Relaxed structures: AuAg2Sn

In AuAg2Sn, one Ag atom in 16 (site 1 of 2) was replaced by In or Pt. All runs used one cell of 32 atoms, in which the atoms and the lattice relaxed.

AuAg2Sn (I-4m2), relaxed in r2SCAN+SOC:
{"group": "I-4m2", "cell": {"a": 4.364, "c": 7.905}, "sites": [["Ag", "2a", 0, 0, 0], ["Ag", "2c", 0, 0.5, 0.25], ["Au", "2b", 0, 0, 0.5], ["Sn", "2d", 0, 0.5, 0.75]]}

AuAg2Sn (I-4m2), relaxed in HISS:
{"group": "I-4m2", "cell": {"a": 4.408, "c": 7.801}, "sites": [["Ag", "2a", 0, 0, 0], ["Ag", "2c", 0, 0.5, 0.25], ["Au", "2b", 0, 0, 0.5], ["Sn", "2d", 0, 0.5, 0.75]]}

In substituting for Ag (site 1 of 2) in AuAg2Sn (I-4m2), 1 in 16, relaxed in r2SCAN:
{"group": "I-4m2", "cell": {"a": 8.684, "c": 16.26}, "sites": [["Ag", "2b", 0, 0, 0.5], ["Ag", "4f", 0, 0.5, 0.5024], ["Ag", "8h", 0.2456, 0.2544, 0.25], ["Ag", "8i", 0, 0.2486, 0.6247], ["Ag", "8i", 0, 0.2508, 0.1259], ["Au", "2c", 0, 0.5, 0.25], ["Au", "2d", 0, 0.5, 0.75], ["Au", "4e", 0, 0, 0.2536], ["Au", "8g", 0.2499, 0.2499, 0], ["In", "2a", 0, 0, 0], ["Sn", "8i", 0, 0.2528, 0.3772], ["Sn", "8i", 0, 0.255, 0.8686]]}

In substituting for Ag (site 1 of 2) in AuAg2Sn (I-4m2), 1 in 16, relaxed in PBEsol:
{"group": "I-4m2", "cell": {"a": 8.518, "c": 16.34}, "sites": [["Ag", "2b", 0, 0, 0.5], ["Ag", "4f", 0, 0.5, 0.5018], ["Ag", "8h", 0.246, 0.254, 0.25], ["Ag", "8i", 0, 0.2477, 0.6249], ["Ag", "8i", 0, 0.2498, 0.1256], ["Au", "2c", 0, 0.5, 0.25], ["Au", "2d", 0, 0.5, 0.75], ["Au", "4e", 0, 0, 0.2522], ["Au", "8g", 0.2499, 0.2499, 0], ["In", "2a", 0, 0, 0], ["Sn", "8i", 0, 0.2524, 0.3766], ["Sn", "8i", 0, 0.2566, 0.869]]}

In substituting for Ag (site 1 of 2) in AuAg2Sn (I-4m2), 1 in 16, relaxed in r2SCAN+SOC:
{"group": "I-4m2", "cell": {"a": 8.68, "c": 16.189}, "sites": [["Ag", "2b", 0, 0, 0.5], ["Ag", "4f", 0, 0.5, 0.5022], ["Ag", "8h", 0.2455, 0.2545, 0.25], ["Ag", "8i", 0, 0.2485, 0.6247], ["Ag", "8i", 0, 0.2507, 0.1259], ["Au", "2c", 0, 0.5, 0.25], ["Au", "2d", 0, 0.5, 0.75], ["Au", "4e", 0, 0, 0.2534], ["Au", "8g", 0.2496, 0.2496, 0], ["In", "2a", 0, 0, 0], ["Sn", "8i", 0, 0.2526, 0.3772], ["Sn", "8i", 0, 0.2554, 0.8686]]}

In substituting for Ag (site 1 of 2) in AuAg2Sn (I-4m2), 1 in 16, relaxed in HISS:
{"group": "I-4m2", "cell": {"a": 8.711, "c": 16.165}, "sites": [["Ag", "2b", 0, 0, 0.5], ["Ag", "4f", 0, 0.5, 0.5019], ["Ag", "8h", 0.2467, 0.2533, 0.25], ["Ag", "8i", 0, 0.2495, 0.6243], ["Ag", "8i", 0, 0.2501, 0.1262], ["Au", "2c", 0, 0.5, 0.25], ["Au", "2d", 0, 0.5, 0.75], ["Au", "4e", 0, 0, 0.2543], ["Au", "8g", 0.2494, 0.2494, 0], ["In", "2a", 0, 0, 0], ["Sn", "8i", 0, 0.253, 0.3772], ["Sn", "8i", 0, 0.2538, 0.8692]]}

In substituting for Ag (site 1 of 2) in AuAg2Sn (I-4m2), 1 in 16, relaxed in HSE06:
{"group": "I-4m2", "cell": {"a": 8.746, "c": 16.163}, "sites": [["Ag", "2b", 0, 0, 0.5], ["Ag", "4f", 0, 0.5, 0.5019], ["Ag", "8h", 0.246, 0.254, 0.25], ["Ag", "8i", 0, 0.2492, 0.6245], ["Ag", "8i", 0, 0.2502, 0.1261], ["Au", "2c", 0, 0.5, 0.25], ["Au", "2d", 0, 0.5, 0.75], ["Au", "4e", 0, 0, 0.2541], ["Au", "8g", 0.2495, 0.2495, 0], ["In", "2a", 0, 0, 0], ["Sn", "8i", 0, 0.2527, 0.3773], ["Sn", "8i", 0, 0.2548, 0.8687]]}

Pt substituting for Ag (site 1 of 2) in AuAg2Sn (I-4m2), 1 in 16, relaxed in r2SCAN:
{"group": "I-4m2", "cell": {"a": 8.753, "c": 15.756}, "sites": [["Ag", "2b", 0, 0, 0.5], ["Ag", "4f", 0, 0.5, 0.5028], ["Ag", "8h", 0.2453, 0.2547, 0.75], ["Ag", "8i", 0, 0.2525, 0.6257], ["Ag", "8i", 0, 0.2528, 0.1243], ["Au", "2c", 0, 0.5, 0.25], ["Au", "2d", 0, 0.5, 0.75], ["Au", "4e", 0, 0, 0.2514], ["Au", "8g", 0.2435, 0.2435, 0.5], ["Pt", "2a", 0, 0, 0], ["Sn", "8i", 0, 0.2361, 0.8819], ["Sn", "8i", 0, 0.2517, 0.3735]]}

Pt substituting for Ag (site 1 of 2) in AuAg2Sn (I-4m2), 1 in 16, relaxed in PBEsol:
{"group": "I-4m2", "cell": {"a": 8.573, "c": 15.853}, "sites": [["Ag", "2b", 0, 0, 0.5], ["Ag", "4f", 0, 0.5, 0.5018], ["Ag", "8h", 0.2466, 0.2534, 0.75], ["Ag", "8i", 0, 0.2519, 0.6254], ["Ag", "8i", 0, 0.2526, 0.1245], ["Au", "2c", 0, 0.5, 0.25], ["Au", "2d", 0, 0.5, 0.75], ["Au", "4e", 0, 0, 0.2504], ["Au", "8g", 0.2458, 0.2458, 0.5], ["Pt", "2a", 0, 0, 0], ["Sn", "8i", 0, 0.2396, 0.8801], ["Sn", "8i", 0, 0.2506, 0.374]]}

Pt substituting for Ag (site 1 of 2) in AuAg2Sn (I-4m2), 1 in 16, relaxed in r2SCAN+SOC:
{"group": "I-4m2", "cell": {"a": 8.694, "c": 15.866}, "sites": [["Ag", "2b", 0, 0, 0.5], ["Ag", "4f", 0, 0.5, 0.5027], ["Ag", "8h", 0.2455, 0.2545, 0.75], ["Ag", "8i", 0, 0.2525, 0.6255], ["Ag", "8i", 0, 0.2532, 0.1245], ["Au", "2c", 0, 0.5, 0.25], ["Au", "2d", 0, 0.5, 0.75], ["Au", "4e", 0, 0, 0.2511], ["Au", "8g", 0.2446, 0.2446, 0.5], ["Pt", "2a", 0, 0, 0], ["Sn", "8i", 0, 0.2365, 0.8815], ["Sn", "8i", 0, 0.2512, 0.3738]]}

Pt substituting for Ag (site 1 of 2) in AuAg2Sn (I-4m2), 1 in 16, relaxed in HISS:
{"group": "I-4m2", "cell": {"a": 8.805, "c": 15.563}, "sites": [["Ag", "2b", 0, 0, 0.5], ["Ag", "4f", 0, 0.5, 0.5034], ["Ag", "8h", 0.2463, 0.2537, 0.75], ["Ag", "8i", 0, 0.2513, 0.6254], ["Ag", "8i", 0, 0.2521, 0.1239], ["Au", "2c", 0, 0.5, 0.25], ["Au", "2d", 0, 0.5, 0.75], ["Au", "4e", 0, 0, 0.2513], ["Au", "8g", 0.245, 0.245, 0.5], ["Pt", "2a", 0, 0, 0], ["Sn", "8i", 0, 0.2357, 0.8819], ["Sn", "8i", 0, 0.2517, 0.3741]]}

Pt substituting for Ag (site 1 of 2) in AuAg2Sn (I-4m2), 1 in 16, relaxed in HSE06:
{"group": "I-4m2", "cell": {"a": 8.816, "c": 15.647}, "sites": [["Ag", "2b", 0, 0, 0.5], ["Ag", "4f", 0, 0.5, 0.5032], ["Ag", "8h", 0.2459, 0.2541, 0.75], ["Ag", "8i", 0, 0.2515, 0.6255], ["Ag", "8i", 0, 0.2521, 0.1239], ["Au", "2c", 0, 0.5, 0.25], ["Au", "2d", 0, 0.5, 0.75], ["Au", "4e", 0, 0, 0.2513], ["Au", "8g", 0.2446, 0.2446, 0.5], ["Pt", "2a", 0, 0, 0], ["Sn", "8i", 0, 0.236, 0.882], ["Sn", "8i", 0, 0.2518, 0.3738]]}
